Ni2Sn (Fd-3m)

Ni2Sn was derived from Ni2In (Fd-3m) by replacing In by Sn.

The DFT code relaxed the cell in r2SCAN, with the DFT code's soft PAW datasets, plane waves to 500 eV, Gaussian smearing of 0.1 eV. A copy was also relaxed with the hybrid HSE06, PBEsol and the machine-learned potential SevenNet-l3i5.

Computing times, on virtual CPUs of a shared AMD EPYC server
Method | k-points | One run
r2SCAN | 10×10×10 | 34 s on 1 CPU
PBEsol | 10×10×10 | 28 s on 1 CPU
HSE12s | 10×10×10 | 57 s on 12 CPUs
HSE06 | 10×10×10 | 43 s on 12 CPUs
SevenNet-l3i5 | n/a | under 1 s on 1 CPU
PBEsol+DMFT (w2dynamics) | 16×16×16 | not given
One run is the wall time to compute the 6-atom cell from scratch, at fixed geometry with those k-points, plus any analysis of its bands, orbitals and charges, which differs between methods. DMFT's k-points and times are for primitive cells, which can have fewer atoms, and one run covers its bands and all the iterations of its loop.

A machine-learned potential finds that this structure, once disturbed, distorts and gains at least 9 meV per atom. The properties listed below are for a state with no moment on Ni.

Property | Method and value
Formation energy (eV/atom) | r2SCAN gives 0.057, HSE06 gives 0.044, PBEsol gives −0.062, SevenNet-l3i5 gives −0.056
Volume per atom (Å³) | r2SCAN gives 13.71, HSE06 gives 13.68, PBEsol gives 13.63, SevenNet-l3i5 gives 14.16
Bulk modulus (GPa) | PBEsol gives 154, SevenNet-l3i5 gives 141
Shear modulus (GPa) | PBEsol gives 39, SevenNet-l3i5 gives 11
Highest TO phonon at Γ (cm⁻¹) | HSE06 gives 340, PBEsol gives 339, SevenNet-l3i5 gives 336

It has no band gap in r2SCAN. It has none in HSE12s or HSE06 either. Dynamical mean-field theory (PBEsol+DMFT in w2dynamics; U = 8.5 eV and J = 0.93 eV on Ni d) describes the paramagnet at 600 K. Such results depend on U and J. The paramagnet is a Fermi liquid. It has a mass enhancement of 1.6 and no large unscreened d moment.

At 0 K, PBEsol finds it unstable, with imaginary vibration at the zone centre (down to 80i cm⁻¹). In r2SCAN it is unstable against its elements.

The crystal is cubic (Fd-3m). Its primitive cell in extended XYZ format, in Å:
6
Lattice="0 3.4517 3.4517 3.4517 0 3.4517 3.4517 3.4517 0" pbc="T T T"
Ni 4.315 4.315 4.315
Ni 4.315 2.589 2.589
Ni 2.589 2.589 4.315
Ni 2.589 4.315 2.589
Sn 0 0 0
Sn 1.726 1.726 1.726